Relaxed structures: Pt3Ag

In Pt3Ag, every Pt atom was replaced by Ni or Cu. Each began in the structure of Pt3Ag, and the atoms and the lattice relaxed within its symmetry.

Pt3Ag (Pm-3m), relaxed in BLYP (Quantum ESPRESSO):
{"group": "Pm-3m", "cell": {"a": 4.085}, "sites": [["Ag", "1a", 0, 0, 0], ["Pt", "3c", 0, 0.5, 0.5]]}

Pt3Ag (Pm-3m), relaxed in OFR2 (VASP):
{"group": "Pm-3m", "cell": {"a": 3.948}, "sites": [["Ag", "1a", 0, 0, 0], ["Pt", "3c", 0, 0.5, 0.5]]}

Pt3Ag (Pm-3m), relaxed in N12-SX (VASP):
{"group": "Pm-3m", "cell": {"a": 3.963}, "sites": [["Ag", "1a", 0, 0, 0], ["Pt", "3c", 0, 0.5, 0.5]]}

Pt3Ag (Pm-3m), relaxed in HSE06 (VASP):
{"group": "Pm-3m", "cell": {"a": 3.961}, "sites": [["Ag", "1a", 0, 0, 0], ["Pt", "3c", 0, 0.5, 0.5]]}

Ni3Ag (Pm-3m), spin-polarized, relaxed in r2SCAN (VASP):
{"group": "Pm-3m", "cell": {"a": 3.651}, "sites": [["Ag", "1a", 0, 0, 0], ["Ni", "3c", 0, 0.5, 0.5]]}

Ni3Ag (Pm-3m), spin-polarized, relaxed in BLYP (Quantum ESPRESSO):
{"group": "Pm-3m", "cell": {"a": 3.762}, "sites": [["Ag", "1a", 0, 0, 0], ["Ni", "3c", 0, 0.5, 0.5]]}

Ni3Ag (Pm-3m), spin-polarized, relaxed in OFR2 (VASP):
{"group": "Pm-3m", "cell": {"a": 3.628}, "sites": [["Ag", "1a", 0, 0, 0], ["Ni", "3c", 0, 0.5, 0.5]]}

Cu3Ag (Pm-3m), relaxed in BLYP (Quantum ESPRESSO):
{"group": "Pm-3m", "cell": {"a": 3.858}, "sites": [["Ag", "1a", 0, 0, 0], ["Cu", "3c", 0, 0.5, 0.5]]}

Cu3Ag (Pm-3m), relaxed in N12-SX (VASP):
{"group": "Pm-3m", "cell": {"a": 3.755}, "sites": [["Ag", "1a", 0, 0, 0], ["Cu", "3c", 0, 0.5, 0.5]]}

Cu3Ag (Pm-3m), held on the lattice of Pt3Ag, relaxed in r2SCAN (VASP):
{"group": "Pm-3m", "cell": {"a": 3.972}, "sites": [["Ag", "1a", 0, 0, 0], ["Cu", "3c", 0, 0.5, 0.5]]}

Cu3Ag (Pm-3m), held on the lattice of Pt3Ag, relaxed in PBEsol (VASP):
{"group": "Pm-3m", "cell": {"a": 3.938}, "sites": [["Ag", "1a", 0, 0, 0], ["Cu", "3c", 0, 0.5, 0.5]]}

Cu3Ag (Pm-3m), held on the lattice of Pt3Ag, relaxed in BLYP (Quantum ESPRESSO):
{"group": "Pm-3m", "cell": {"a": 4.085}, "sites": [["Ag", "1a", 0, 0, 0], ["Cu", "3c", 0, 0.5, 0.5]]}

Cu3Ag (Pm-3m), held on the lattice of Pt3Ag, relaxed in OFR2 (VASP):
{"group": "Pm-3m", "cell": {"a": 3.948}, "sites": [["Ag", "1a", 0, 0, 0], ["Cu", "3c", 0, 0.5, 0.5]]}

Cu3Ag (Pm-3m), held on the lattice of Pt3Ag, relaxed in N12-SX (VASP):
{"group": "Pm-3m", "cell": {"a": 3.963}, "sites": [["Ag", "1a", 0, 0, 0], ["Cu", "3c", 0, 0.5, 0.5]]}

Cu3Ag (Pm-3m), held on the lattice of Pt3Ag, relaxed in HSE06 (VASP):
{"group": "Pm-3m", "cell": {"a": 3.961}, "sites": [["Ag", "1a", 0, 0, 0], ["Cu", "3c", 0, 0.5, 0.5]]}
